Relaxed structures: MoCrO6

Biaxial strain was applied to MoCrO6 in the (001) plane. Positive strain is tensile. Indices refer to the conventional cell of the ordered crystal (Amm2). The atoms and the rest of the lattice relaxed, so that the only stress is the imposed one.

MoCrO6 (Amm2), unstable to distortion according to a learned potential, relaxed in PBEsol (Quantum ESPRESSO):
{"group": "Amm2", "cell": {"a": 6.888, "b": 5.664, "c": 5.641}, "sites": [["Cr", "2b", 0.5, 0, 0.0744], ["Mo", "2a", 0, 0, 0.0474], ["O", "4c", 0.2631, 0, 0.9542], ["O", "4d", 0, 0.2368, 0.2418], ["O", "4e", 0.5, 0.2225, 0.2432]]}

MoCrO6 (Amm2), +1.2% biaxial strain in the (001) plane, relaxed in PBEsol (Quantum ESPRESSO):
{"group": "Amm2", "cell": {"a": 6.971, "b": 5.732, "c": 5.561}, "sites": [["Cr", "2b", 0.5, 0, 0.073], ["Mo", "2a", 0, 0, 0.0443], ["O", "4c", 0.2627, 0, 0.9559], ["O", "4d", 0, 0.2347, 0.2411], ["O", "4e", 0.5, 0.22, 0.2444]]}

MoCrO6 (Amm2), +2.4% biaxial strain in the (001) plane, relaxed in PBEsol (Quantum ESPRESSO):
{"group": "Amm2", "cell": {"a": 7.054, "b": 5.8, "c": 5.494}, "sites": [["Cr", "2b", 0.5, 0, 0.0717], ["Mo", "2a", 0, 0, 0.0416], ["O", "4c", 0.2624, 0, 0.9578], ["O", "4d", 0, 0.2328, 0.2404], ["O", "4e", 0.5, 0.2176, 0.2452]]}

MoCrO6 (Amm2), +3.6% biaxial strain in the (001) plane, relaxed in PBEsol (Quantum ESPRESSO):
{"group": "Amm2", "cell": {"a": 7.136, "b": 5.868, "c": 5.436}, "sites": [["Cr", "2b", 0.5, 0, 0.0703], ["Mo", "2a", 0, 0, 0.0394], ["O", "4c", 0.262, 0, 0.9597], ["O", "4d", 0, 0.2307, 0.2396], ["O", "4e", 0.5, 0.2153, 0.2458]]}

MoCrO6 (Amm2), +3.6% biaxial strain in the (001) plane, other dimensions held, relaxed in PBEsol (Quantum ESPRESSO):
{"group": "Amm2", "cell": {"a": 7.136, "b": 5.868, "c": 5.64}, "sites": [["Cr", "2b", 0.5, 0, 0.0721], ["Mo", "2a", 0, 0, 0.0442], ["O", "4c", 0.262, 0, 0.9638], ["O", "4d", 0, 0.2298, 0.2371], ["O", "4e", 0.5, 0.2151, 0.241]]}
